Relaxed structures: Hf3TiN4

In Hf3TiN4, every Ti atom was replaced by V, Zr or Nb. Each began in the structure of Hf3TiN4, and the atoms and the lattice relaxed within its symmetry.

Hf3TiN4 (Pmmm), relaxed in BLYP (VASP):
{"group": "Pmmm", "cell": {"a": 3.212, "b": 4.527, "c": 6.403}, "sites": [["Hf", "1c", 0, 0, 0.5], ["Hf", "2t", 0.5, 0.5, 0.2418], ["N", "1e", 0, 0.5, 0], ["N", "1g", 0, 0.5, 0.5], ["N", "2s", 0.5, 0, 0.2496], ["Ti", "1a", 0, 0, 0]]}

Hf3TiN4 (Pmmm), relaxed in r2SCAN-L (VASP):
{"group": "Pmmm", "cell": {"a": 3.164, "b": 4.464, "c": 6.309}, "sites": [["Hf", "1c", 0, 0, 0.5], ["Hf", "2t", 0.5, 0.5, 0.243], ["N", "1e", 0, 0.5, 0], ["N", "1g", 0, 0.5, 0.5], ["N", "2s", 0.5, 0, 0.248], ["Ti", "1a", 0, 0, 0]]}

Hf3TiN4 (Pmmm), relaxed in r2SCAN+rVV10 (our DFT code):
{"group": "Pmmm", "cell": {"a": 3.157, "b": 4.457, "c": 6.297}, "sites": [["Hf", "1c", 0, 0, 0.5], ["Hf", "2t", 0.5, 0.5, 0.2433], ["N", "1e", 0, 0.5, 0], ["N", "1g", 0, 0.5, 0.5], ["N", "2s", 0.5, 0, 0.2464], ["Ti", "1a", 0, 0, 0]]}

Hf3TiN4 (Pmmm), relaxed in HSE06 (our DFT code):
{"group": "Pmmm", "cell": {"a": 3.163, "b": 4.453, "c": 6.292}, "sites": [["Hf", "1c", 0, 0, 0.5], ["Hf", "2t", 0.5, 0.5, 0.2424], ["N", "1e", 0, 0.5, 0], ["N", "1g", 0, 0.5, 0.5], ["N", "2s", 0.5, 0, 0.2462], ["Ti", "1a", 0, 0, 0]]}

Hf3TiN4 (Pmmm), relaxed in AM05 (SIESTA):
{"group": "Pmmm", "cell": {"a": 3.146, "b": 4.443, "c": 6.279}, "sites": [["Hf", "1c", 0, 0, 0.5], ["Hf", "2t", 0.5, 0.5, 0.244], ["N", "1e", 0, 0.5, 0], ["N", "1g", 0, 0.5, 0.5], ["N", "2s", 0.5, 0, 0.2451], ["Ti", "1a", 0, 0, 0]]}

Hf3VN4 (Pmmm), spin-polarized, relaxed in PBEsol (our DFT code):
{"group": "Pmmm", "cell": {"a": 3.132, "b": 4.44, "c": 6.229}, "sites": [["Hf", "1c", 0, 0, 0.5], ["Hf", "2t", 0.5, 0.5, 0.2419], ["N", "1e", 0, 0.5, 0], ["N", "1g", 0, 0.5, 0.5], ["N", "2s", 0.5, 0, 0.2437], ["V", "1a", 0, 0, 0]]}

Hf3VN4 (Pmmm), spin-polarized, relaxed in BLYP (VASP) (doubtful):
{"group": "Pmmm", "cell": {"a": 3.2, "b": 4.515, "c": 6.365}, "sites": [["Hf", "1c", 0, 0, 0.5], ["Hf", "2t", 0.5, 0.5, 0.2383], ["N", "1e", 0, 0.5, 0], ["N", "1g", 0, 0.5, 0.5], ["N", "2s", 0.5, 0, 0.2515], ["V", "1a", 0, 0, 0]]}

Hf3VN4 (Pmmm), spin-polarized, relaxed in r2SCAN+rVV10 (our DFT code):
{"group": "Pmmm", "cell": {"a": 3.177, "b": 4.457, "c": 6.27}, "sites": [["Hf", "1c", 0, 0, 0.5], ["Hf", "2t", 0.5, 0.5, 0.2425], ["N", "1e", 0, 0.5, 0], ["N", "1g", 0, 0.5, 0.5], ["N", "2s", 0.5, 0, 0.2482], ["V", "1a", 0, 0, 0]]}

Hf3VN4 (Pmmm), spin-polarized, relaxed in HSE06 (our DFT code):
{"group": "Pmmm", "cell": {"a": 3.182, "b": 4.467, "c": 6.294}, "sites": [["Hf", "1c", 0, 0, 0.5], ["Hf", "2t", 0.5, 0.5, 0.2422], ["N", "1e", 0, 0.5, 0], ["N", "1g", 0, 0.5, 0.5], ["N", "2s", 0.5, 0, 0.2506], ["V", "1a", 0, 0, 0]]}

Hf3ZrN4 (Pmmm), relaxed in r2SCAN (our DFT code):
{"group": "Pmmm", "cell": {"a": 3.207, "b": 4.542, "c": 6.43}, "sites": [["Hf", "1c", 0, 0, 0.5], ["Hf", "2t", 0.5, 0.5, 0.2477], ["N", "1e", 0, 0.5, 0], ["N", "1g", 0, 0.5, 0.5], ["N", "2s", 0.5, 0, 0.2576], ["Zr", "1a", 0, 0, 0]]}

Hf3ZrN4 (Pmmm), relaxed in BLYP (VASP):
{"group": "Pmmm", "cell": {"a": 3.252, "b": 4.604, "c": 6.518}, "sites": [["Hf", "1c", 0, 0, 0.5], ["Hf", "2t", 0.5, 0.5, 0.2478], ["N", "1e", 0, 0.5, 0], ["N", "1g", 0, 0.5, 0.5], ["N", "2s", 0.5, 0, 0.2581], ["Zr", "1a", 0, 0, 0]]}

Hf3ZrN4 (Pmmm), relaxed in r2SCAN-L (VASP):
{"group": "Pmmm", "cell": {"a": 3.206, "b": 4.54, "c": 6.43}, "sites": [["Hf", "1c", 0, 0, 0.5], ["Hf", "2t", 0.5, 0.5, 0.2473], ["N", "1e", 0, 0.5, 0], ["N", "1g", 0, 0.5, 0.5], ["N", "2s", 0.5, 0, 0.2591], ["Zr", "1a", 0, 0, 0]]}

Hf3ZrN4 (Pmmm), relaxed in r2SCAN+rVV10 (our DFT code):
{"group": "Pmmm", "cell": {"a": 3.201, "b": 4.531, "c": 6.415}, "sites": [["Hf", "1c", 0, 0, 0.5], ["Hf", "2t", 0.5, 0.5, 0.2479], ["N", "1e", 0, 0.5, 0], ["N", "1g", 0, 0.5, 0.5], ["N", "2s", 0.5, 0, 0.2574], ["Zr", "1a", 0, 0, 0]]}

Hf3ZrN4 (Pmmm), relaxed in HSE06 (our DFT code):
{"group": "Pmmm", "cell": {"a": 3.205, "b": 4.528, "c": 6.413}, "sites": [["Hf", "1c", 0, 0, 0.5], ["Hf", "2t", 0.5, 0.5, 0.2478], ["N", "1e", 0, 0.5, 0], ["N", "1g", 0, 0.5, 0.5], ["N", "2s", 0.5, 0, 0.2561], ["Zr", "1a", 0, 0, 0]]}

Hf3ZrN4 (Pmmm), relaxed in AM05 (SIESTA):
{"group": "Pmmm", "cell": {"a": 3.191, "b": 4.519, "c": 6.395}, "sites": [["Hf", "1c", 0, 0, 0.5], ["Hf", "2t", 0.5, 0.5, 0.2482], ["N", "1e", 0, 0.5, 0], ["N", "1g", 0, 0.5, 0.5], ["N", "2s", 0.5, 0, 0.2568], ["Zr", "1a", 0, 0, 0]]}

Hf3NbN4 (Pmmm), relaxed in PBEsol (our DFT code):
{"group": "Pmmm", "cell": {"a": 3.16, "b": 4.478, "c": 6.327}, "sites": [["Hf", "1c", 0, 0, 0.5], ["Hf", "2t", 0.5, 0.5, 0.2442], ["N", "1e", 0, 0.5, 0], ["N", "1g", 0, 0.5, 0.5], ["N", "2s", 0.5, 0, 0.2543], ["Nb", "1a", 0, 0, 0]]}

Hf3NbN4 (Pmmm), relaxed in BLYP (VASP):
{"group": "Pmmm", "cell": {"a": 3.228, "b": 4.574, "c": 6.476}, "sites": [["Hf", "1c", 0, 0, 0.5], ["Hf", "2t", 0.5, 0.5, 0.2415], ["N", "1e", 0, 0.5, 0], ["N", "1g", 0, 0.5, 0.5], ["N", "2s", 0.5, 0, 0.2611], ["Nb", "1a", 0, 0, 0]]}

Hf3NbN4 (Pmmm), relaxed in r2SCAN+rVV10 (our DFT code):
{"group": "Pmmm", "cell": {"a": 3.171, "b": 4.492, "c": 6.359}, "sites": [["Hf", "1c", 0, 0, 0.5], ["Hf", "2t", 0.5, 0.5, 0.2424], ["N", "1e", 0, 0.5, 0], ["N", "1g", 0, 0.5, 0.5], ["N", "2s", 0.5, 0, 0.2577], ["Nb", "1a", 0, 0, 0]]}

Hf3NbN4 (Pmmm), relaxed in HSE06 (our DFT code):
{"group": "Pmmm", "cell": {"a": 3.165, "b": 4.495, "c": 6.369}, "sites": [["Hf", "1c", 0, 0, 0.5], ["Hf", "2t", 0.5, 0.5, 0.2414], ["N", "1e", 0, 0.5, 0], ["N", "1g", 0, 0.5, 0.5], ["N", "2s", 0.5, 0, 0.2578], ["Nb", "1a", 0, 0, 0]]}

Hf3VN4 (Pmmm), held on the lattice of Hf3TiN4, spin-polarized, relaxed in r2SCAN (our DFT code):
{"group": "Pmmm", "cell": {"a": 3.164, "b": 4.466, "c": 6.312}, "sites": [["Hf", "1c", 0, 0, 0.5], ["Hf", "2t", 0.5, 0.5, 0.2422], ["N", "1e", 0, 0.5, 0], ["N", "1g", 0, 0.5, 0.5], ["N", "2s", 0.5, 0, 0.2487], ["V", "1a", 0, 0, 0]]}

Hf3VN4 (Pmmm), held on the lattice of Hf3TiN4, spin-polarized, relaxed in PBEsol (our DFT code):
{"group": "Pmmm", "cell": {"a": 3.144, "b": 4.442, "c": 6.275}, "sites": [["Hf", "1c", 0, 0, 0.5], ["Hf", "2t", 0.5, 0.5, 0.2415], ["N", "1e", 0, 0.5, 0], ["N", "1g", 0, 0.5, 0.5], ["N", "2s", 0.5, 0, 0.2443], ["V", "1a", 0, 0, 0]]}

Hf3VN4 (Pmmm), held on the lattice of Hf3TiN4, spin-polarized, relaxed in BLYP (VASP) (doubtful):
{"group": "Pmmm", "cell": {"a": 3.212, "b": 4.527, "c": 6.403}, "sites": [["Hf", "1c", 0, 0, 0.5], ["Hf", "2t", 0.5, 0.5, 0.2376], ["N", "1e", 0, 0.5, 0], ["N", "1g", 0, 0.5, 0.5], ["N", "2s", 0.5, 0, 0.2526], ["V", "1a", 0, 0, 0]]}

Hf3VN4 (Pmmm), held on the lattice of Hf3TiN4, spin-polarized, relaxed in r2SCAN+rVV10 (our DFT code):
{"group": "Pmmm", "cell": {"a": 3.157, "b": 4.457, "c": 6.297}, "sites": [["Hf", "1c", 0, 0, 0.5], ["Hf", "2t", 0.5, 0.5, 0.2424], ["N", "1e", 0, 0.5, 0], ["N", "1g", 0, 0.5, 0.5], ["N", "2s", 0.5, 0, 0.2482], ["V", "1a", 0, 0, 0]]}

Hf3VN4 (Pmmm), held on the lattice of Hf3TiN4, spin-polarized, relaxed in HSE06 (our DFT code):
{"group": "Pmmm", "cell": {"a": 3.163, "b": 4.453, "c": 6.292}, "sites": [["Hf", "1c", 0, 0, 0.5], ["Hf", "2t", 0.5, 0.5, 0.2422], ["N", "1e", 0, 0.5, 0], ["N", "1g", 0, 0.5, 0.5], ["N", "2s", 0.5, 0, 0.2502], ["V", "1a", 0, 0, 0]]}
